Crystal record: VZr2F11 (Ibam)

The starting structure is that of NdHf2F11 (Ibam), with Nd replaced by V, and Hf replaced by Zr.

VASP relaxed the atoms and the lattice in PBE+U, with PBE PAW potentials (F, V_pv, Zr_sv), a 520 eV cutoff, Gaussian smearing of 0.05 eV, U = 3.25 eV on V d and 4×4×4 k-points along the computed cell's own vectors. r2SCAN was run once at that geometry, with no U, from the same starting spins. The spins are collinear and spin–orbit coupling is left out, so no moment has an orbital part. An atom's moment is the part within a sphere round it, so the atoms' moments needn't add up to the cell's. In a test, such moments on V to Ni lay typically 0.2 to 0.4 μB from measured ordered moments. In a test, a search of spin orders like the one below ended with antiparallel spins for three in four known antiferromagnets, and with parallel ones for seven in eight ferromagnets.

Computing times, on virtual CPUs of a shared server
Method | k-points | Work | Runs | Total CPU time
PBE+U (VASP) | 4×4×4 | 1 cell of 28 atoms, relaxed | 4 | 3.7 h
r2SCAN (VASP) | 4×4×4 | 1 cell of 28 atoms, fixed geometry | 1 | 2.5 h
A total includes any relaxation, mostly from another method's geometry, and further runs for band edges, spin states, other properties or references, whose cells and meshes can differ.

A machine-learned potential finds that the relaxed structure, once disturbed, distorts and gains about 58 meV per atom or more. The PBE+U formation energy is against the pure elements, each relaxed by the same method but with no U on V. It includes the fitted corrections of Wang et al. (2021) that the Materials Project uses: −0.462 eV for each F and −1.700 eV for each V. In a test on known compounds, such values lay typically 0.05 eV per atom from measured enthalpies, and over 0.18 in one case of ten. It doesn't show whether the crystal is stable against other compounds.

The crystal is orthorhombic, Ibam (No. 72), with a = 7.885 Å, b = 9.719 Å, c = 10.371 Å. These and the sites are of the conventional cell, and the computed one has 28 atoms.

Element | Site | Position | Spin moment in PBE+U (μB) | Spin moment in r2SCAN (μB)
F | 16k | 0.2604, 0.0990, 0.1489 | 0.00 | 0.00
F | 4d | 0, 1/2, 0 | 0.00 | 0.00
F | 8j | 0.1323, 0.2825, 0 | 0.00 | 0.00
F | 16k | 0.0875, 0.1400, 0.3680 | 0.00 | 0.01
V | 4a | 0, 0, 1/4 | 1.88 | 1.85
Zr | 8j | 0.3706, 0.1890, 0 | 0.00 | 0.00

Property | Method and value
Net spin moment of the 28-atom cell | PBE+U gives 4.00 μB, r2SCAN gives 4.00 μB
Formation energy | PBE+U gives −3.761 eV/atom
Volume | PBE+U gives 14.19 Å³ per atom

In PBE+U the state given has parallel spins, and a gap at the computed k-points. Its spins started with sizes of 3 μB on V. The crystal was first relaxed from a start with parallel spins, and one other pattern of signs was then tried at that geometry. The first state is the one given. The other had antiparallel spins that cancel, and lay within 1 meV per atom of V of it, above or below. So small a difference leaves the true order open. The relaxation kept the symmetry of the atoms and their starting spins. Any distortions of under 0.02 Å were then averaged out.